Crystal record: Sr2V3Ag2O10 (Fmm2)

The starting structure is that of Li2Sr2Nb3O10 (Fmm2), with Nb replaced by V, and Li replaced by Ag.

VASP relaxed the atoms and the lattice in PBE+U, with PBE PAW potentials (O, V_pv, Sr_sv, Ag), a 520 eV cutoff, Gaussian smearing of 0.05 eV, U = 3.25 eV on V d and 6×6×6 k-points along the computed cell's own vectors. r2SCAN was run once at that geometry, with no U, from the same starting spins. The spins are collinear and spin–orbit coupling is left out, so no moment has an orbital part. An atom's moment is the part within a sphere round it, so the atoms' moments needn't add up to the cell's. In a test, such moments on V to Ni lay typically 0.2 to 0.4 μB from measured ordered moments.

Computing times, on virtual CPUs of a shared server
Method | k-points | Work | Runs | Total CPU time
PBE+U (VASP) | 6×6×6 | 1 cell of 17 atoms, relaxed | 4 | 6.2 h
r2SCAN (VASP) | 6×6×6 | 1 cell of 17 atoms, fixed geometry | 1 | 96 min
A total includes any relaxation, mostly from another method's geometry, and further runs for band edges, spin states, other properties or references, whose cells and meshes can differ.

A machine-learned potential finds that the relaxed structure, once disturbed, distorts and gains about 10 meV per atom or more. In a metal, r2SCAN tends to overstate moments. The PBE+U formation energy is against the pure elements, each relaxed by the same method but with no U on V. It includes the fitted corrections of Wang et al. (2021) that the Materials Project uses: −0.687 eV for each O and −1.700 eV for each V. In a test on known compounds, such values lay typically 0.05 eV per atom from measured enthalpies, and over 0.18 in one case of ten. It doesn't show whether the crystal is stable against other compounds.

The crystal is orthorhombic, Fmm2 (No. 42), with a = 5.666 Å, b = 27.485 Å, c = 5.729 Å. These and the sites are of the conventional cell, and the computed one has 17 atoms.

Element | Site | Position | Spin moment in PBE+U (μB) | Spin moment in r2SCAN (μB)
O | 8c | 0, 0.0688, 0.0274 | −0.03 | −0.03
O | 16e | 0.2628, 0.1329, 0.2659 | 0.00 | 0.00
O | 8c | 0, 0.2025, 0.0209 | 0.00 | 0.00
O | 8d | 0.2555, 0, 0.2610 | 0.02 | −0.02
V | 4a | 0, 0, 0.9984 | 0.98 | 0.91
V | 8c | 0, 0.3617, 0.4543 | 0.00 | 0.04
Sr | 8c | 0, 0.0669, 0.4900 | 0.00 | 0.00
Ag | 8b | 1/4, 1/4, 0.2480 | 0.00 | 0.00

Property | Method and value
Net spin moment of the 17-atom cell | PBE+U gives 0.99 μB, r2SCAN gives 0.96 μB
Formation energy | PBE+U gives −2.261 eV/atom
Volume | PBE+U gives 13.12 Å³ per atom

In PBE+U the state given has parallel spins, and no gap or one of under 0.1 eV. Its spins started with sizes of 3 μB on V. The crystal was relaxed from a start with parallel spins. No other order was tried, so the true one is left open. The relaxation kept the symmetry of the atoms and their starting spins. Any distortions of under 0.02 Å were then averaged out.